Relaxed structures: BeAgVO4

In BeAgVO4, every Ag atom was replaced by Li or Au. Each began in the structure of BeAgVO4, and the atoms and the lattice relaxed within its symmetry.

BeAgVO4 (I-4), relaxed in LDA (our DFT code):
{"group": "I-4", "cell": {"a": 4.743, "c": 7.564}, "sites": [["Ag", "2a", 0, 0, 0], ["Be", "2d", 0, 0.5, 0.75], ["O", "8g", 0.1404, 0.2616, 0.6275], ["V", "2b", 0, 0, 0.5]]}

BeAgVO4 (I-4), relaxed in r2SCAN+D3(BJ) (our DFT code):
{"group": "I-4", "cell": {"a": 4.857, "c": 7.536}, "sites": [["Ag", "2a", 0, 0, 0], ["Be", "2d", 0, 0.5, 0.75], ["O", "8g", 0.1326, 0.2589, 0.6285], ["V", "2b", 0, 0, 0.5]]}

BeAgVO4 (I-4), relaxed in r2SCAN-L (VASP):
{"group": "I-4", "cell": {"a": 4.894, "c": 7.62}, "sites": [["Ag", "2a", 0, 0, 0], ["Be", "2d", 0, 0.5, 0.75], ["O", "8g", 0.1297, 0.2602, 0.628], ["V", "2b", 0, 0, 0.5]]}

BeLiVO4 (I-4), relaxed in PBEsol (VASP):
{"group": "I-4", "cell": {"a": 4.496, "c": 7.665}, "sites": [["Be", "2d", 0, 0.5, 0.75], ["Li", "2a", 0, 0, 0], ["O", "8g", 0.1735, 0.2668, 0.6234], ["V", "2b", 0, 0, 0.5]]}

BeLiVO4 (I-4), relaxed in LDA (our DFT code):
{"group": "I-4", "cell": {"a": 4.408, "c": 7.58}, "sites": [["Be", "2d", 0, 0.5, 0.75], ["Li", "2a", 0, 0, 0], ["O", "8g", 0.1786, 0.2678, 0.6236], ["V", "2b", 0, 0, 0.5]]}

BeLiVO4 (I-4), relaxed in r2SCAN+D3(BJ) (our DFT code):
{"group": "I-4", "cell": {"a": 4.459, "c": 7.594}, "sites": [["Be", "2d", 0, 0.5, 0.75], ["Li", "2a", 0, 0, 0], ["O", "8g", 0.1774, 0.2661, 0.6241], ["V", "2b", 0, 0, 0.5]]}

BeLiVO4 (I-4), relaxed in r2SCAN-L (VASP):
{"group": "I-4", "cell": {"a": 4.474, "c": 7.665}, "sites": [["Be", "2d", 0, 0.5, 0.75], ["Li", "2a", 0, 0, 0], ["O", "8g", 0.1777, 0.2678, 0.6236], ["V", "2b", 0, 0, 0.5]]}

BeAuVO4 (I-4), unstable to distortion according to a learned potential, relaxed in PBEsol (VASP):
{"group": "I-4", "cell": {"a": 4.798, "c": 7.745}, "sites": [["Au", "2a", 0, 0, 0], ["Be", "2d", 0, 0.5, 0.75], ["O", "8g", 0.1385, 0.2619, 0.6267], ["V", "2b", 0, 0, 0.5]]}

BeAuVO4 (I-4), unstable to distortion according to a learned potential, relaxed in LDA (our DFT code):
{"group": "I-4", "cell": {"a": 4.733, "c": 7.648}, "sites": [["Au", "2a", 0, 0, 0], ["Be", "2d", 0, 0.5, 0.75], ["O", "8g", 0.1411, 0.2628, 0.6271], ["V", "2b", 0, 0, 0.5]]}

BeAuVO4 (I-4), unstable to distortion according to a learned potential, relaxed in r2SCAN+D3(BJ) (our DFT code):
{"group": "I-4", "cell": {"a": 4.831, "c": 7.656}, "sites": [["Au", "2a", 0, 0, 0], ["Be", "2d", 0, 0.5, 0.75], ["O", "8g", 0.1337, 0.2602, 0.6277], ["V", "2b", 0, 0, 0.5]]}

BeAuVO4 (I-4), unstable to distortion according to a learned potential, relaxed in r2SCAN-L (VASP):
{"group": "I-4", "cell": {"a": 4.876, "c": 7.733}, "sites": [["Au", "2a", 0, 0, 0], ["Be", "2d", 0, 0.5, 0.75], ["O", "8g", 0.1301, 0.2613, 0.6274], ["V", "2b", 0, 0, 0.5]]}

BeAuVO4 (I-4), held on the lattice of BeAgVO4, relaxed in r2SCAN (our DFT code):
{"group": "I-4", "cell": {"a": 4.878, "c": 7.584}, "sites": [["Au", "2a", 0, 0, 0], ["Be", "2d", 0, 0.5, 0.75], ["O", "8g", 0.1317, 0.2606, 0.6272], ["V", "2b", 0, 0, 0.5]]}

BeAuVO4 (I-4), held on the lattice of BeAgVO4, relaxed in PBEsol (VASP):
{"group": "I-4", "cell": {"a": 4.821, "c": 7.655}, "sites": [["Au", "2a", 0, 0, 0], ["Be", "2d", 0, 0.5, 0.75], ["O", "8g", 0.1387, 0.262, 0.6267], ["V", "2b", 0, 0, 0.5]]}

BeAuVO4 (I-4), held on the lattice of BeAgVO4, relaxed in LDA (our DFT code):
{"group": "I-4", "cell": {"a": 4.743, "c": 7.563}, "sites": [["Au", "2a", 0, 0, 0], ["Be", "2d", 0, 0.5, 0.75], ["O", "8g", 0.1421, 0.2626, 0.6274], ["V", "2b", 0, 0, 0.5]]}

BeAuVO4 (I-4), held on the lattice of BeAgVO4, relaxed in r2SCAN+D3(BJ) (our DFT code):
{"group": "I-4", "cell": {"a": 4.857, "c": 7.536}, "sites": [["Au", "2a", 0, 0, 0], ["Be", "2d", 0, 0.5, 0.75], ["O", "8g", 0.1343, 0.2602, 0.6279], ["V", "2b", 0, 0, 0.5]]}

BeAuVO4 (I-4), held on the lattice of BeAgVO4, relaxed in r2SCAN-L (VASP):
{"group": "I-4", "cell": {"a": 4.894, "c": 7.62}, "sites": [["Au", "2a", 0, 0, 0], ["Be", "2d", 0, 0.5, 0.75], ["O", "8g", 0.1311, 0.2612, 0.6277], ["V", "2b", 0, 0, 0.5]]}
